Crystal record: CrRuFeAl (F-43m)

This crystal was modelled from MnRuFeAl (F-43m) by replacing Mn by Cr.

PBEsol: plane-wave DFT (VASP), gave the structure
MACE-MPA-0: machine-learned potential, relaxed for itself
LDA: plane-wave DFT (GPAW), relaxed for itself

Computing times, on virtual CPUs of a shared Intel Xeon server
Method | k-points | One run
PBEsol (VASP) | 12×12×12 | not given
LDA (GPAW) | 12×12×12 | 3.1 min on 2 CPUs
RPA@PBEsol (VASP) | n/a | not given
MACE-MPA-0 | n/a | under 1 s on 1 CPU
PBEsol+DMFT (w2dynamics) | 18×18×18 | not given
One run is the wall time to compute the 4-atom cell from scratch, at fixed geometry with those k-points, plus any analysis of its bands, orbitals and charges, which differs between methods. The RPA's time for a cell covers about twenty starts of its program, on the primitive cell and several k-meshes, which count as one run. DMFT's k-points and times are for primitive cells, which can have fewer atoms, and one run covers its bands and all the iterations of its loop.

The Fermi velocity is from interpolated bands, which at times puts it 10 to 20% too low. The density of states is a broadened average over interpolated bands, and can be 20% or more from the value at the Fermi level itself. Bulk CrRuFeAl was computed with parallel spins. At its relaxed geometry under PBEsol, the lower of two antiparallel starts ends within 15 meV per magnetic atom, so the true order is left open.

The crystal is cubic (F-43m). Its primitive cell in POSCAR format:
CrRuFeAl
1.0
0 2.8823 2.8823
2.8823 0 2.8823
2.8823 2.8823 0
Al Cr Fe Ru
1 1 1 1
Direct
0.5 0.5 0.5
0 0 0
0.75 0.75 0.75
0.25 0.25 0.25

At 0 K, PBEsol finds no imaginary vibration at the zone centre. The RPA's numerical error is about 5 meV per atom in a crystal with a clear gap and 15 in one without (40 in a magnetic metal), or at times three times that, so it doesn't resolve smaller differences. Its formation energies count from magnetic elements whose own energies can be 0.1 to 0.2 eV per atom off. In RPA@PBEsol (VASP), at the PBEsol geometry and so with some strain energy, this crystal's formation energy from the elements is −0.223 eV/atom.

Property | PBEsol | MACE-MPA-0 | LDA
Formation energy (eV/atom) | −0.232 | −0.219 | −0.243
Spin moment per atom (μB) | 0.24 | n/a | 0.21
Volume per atom (Å³) | 11.97 | 12.79 | 11.66
Bulk modulus (GPa) | 241 | 184 | n/a
Density of states at E_F (states/eV per atom) | 0.85 | n/a | 0.90
Shear modulus (GPa) | 118 | 83 | n/a
Debye temperature from elasticity (K) | 551 | 469 | n/a
Highest phonon at Γ (cm⁻¹) | 369 | 336 | n/a
Mean Fermi velocity (10⁵ m/s) | 1.4 | n/a | 1.6

It has no band gap in PBEsol, and the states at the Fermi level are mainly Cr d and Fe d. Dynamical mean-field theory (PBEsol+DMFT in w2dynamics; U = 4.5 eV and J = 0.7 eV on Cr d; U = 6.6 eV and J = 0.82 eV on Fe d; U = 4.7 eV and J = 0.62 eV on Ru d) describes the paramagnet at 600 K. Such results depend on U and J. The paramagnet is a metal whose quasiparticles are damped, so its mass enhancement is rough. It has a mass enhancement of 2.0 and unscreened d moments of up to 1.0 μB.